MgYAu2Al (I-4m2)

MgYAu2Al was built from MgLaAu2Al (I-4m2) by replacing La by Y.

How was it computed?
PBEsol: plane-wave DFT (VASP), gave the structure
PET-OMat-S: machine-learned potential, relaxed for itself
r2SCAN: meta-GGA DFT (VASP), relaxed for itself
LDA: plane-wave DFT (Quantum ESPRESSO), relaxed for itself

Computing times, on virtual CPUs of a shared Intel Xeon server
Method | k-points | One run
PBEsol (VASP) | 10×10×10 | not given
LDA (Quantum ESPRESSO) | 10×10×10 | 1.9 min on 4 CPUs
r2SCAN+SOC (VASP) | 10×10×10 | not given
r2SCAN (VASP) | 10×10×10 | not given
PET-OMat-S | n/a | under 1 s on 1 CPU
One run is the wall time to compute the 5-atom cell from scratch, at fixed geometry with those k-points, plus any analysis of its bands, orbitals and charges, which differs between methods.

Optical values are for the mean permittivity over polarisations, from direct transitions, broadened by 0.1 eV or more, and lack excitons, local fields and phonons. They have a k-mesh of their own (18×18×18), which can leave them a few per cent off. Free electrons have Gaussian fillings of 0.2 eV here, and an assumed damping of 0.1 eV. In tests on known metals, the reflectance of orange or red light was typically 5 points off, but up to 30 in coloured ones such as copper and gold. In tests on known crystals, the index and extinction at 193 nm were typically 0.1 off, and at times 0.6. The density of states is a broadened average over interpolated bands, and can be 20% or more from the value at the Fermi level itself.

Where are the atoms?
{"space_group": "I-4m2 (No. 119)", "abc_angstrom": [4.051, 4.051, 12.219], "angles": [90, 90, 90], "sites": [["Mg", "2c", 0, 0.5, 0.25], ["Al", "2d", 0.5, 0, 0.25], ["Y", "2a", 0, 0, 0], ["Au", "4e", 0, 0, 0.3893]]}

What does the calculation predict?
Property | Method and value
Formation energy (eV/atom) | PBEsol gives −0.665, PET-OMat-S gives −0.672, r2SCAN gives −0.723, LDA gives −0.695
Volume per atom (Å³) | PBEsol gives 20.05, PET-OMat-S gives 20.86, r2SCAN gives 20.42, LDA gives 19.46
Reflectance at 589 nm (%) | PBEsol gives 59.1, r2SCAN gives 60.1
Refractive index at 589 nm | PBEsol gives 2.04, r2SCAN gives 1.82
Extinction coefficient at 193 nm | PBEsol gives 1.77, r2SCAN gives 1.78
Density of states at E_F (states/eV per atom) | PBEsol gives 0.54, r2SCAN gives 0.52, LDA gives 0.53

It has no band gap in PBEsol.

What is known of its stability?
At 0 K, PET-OMat-S finds almost no stiffness against one strain.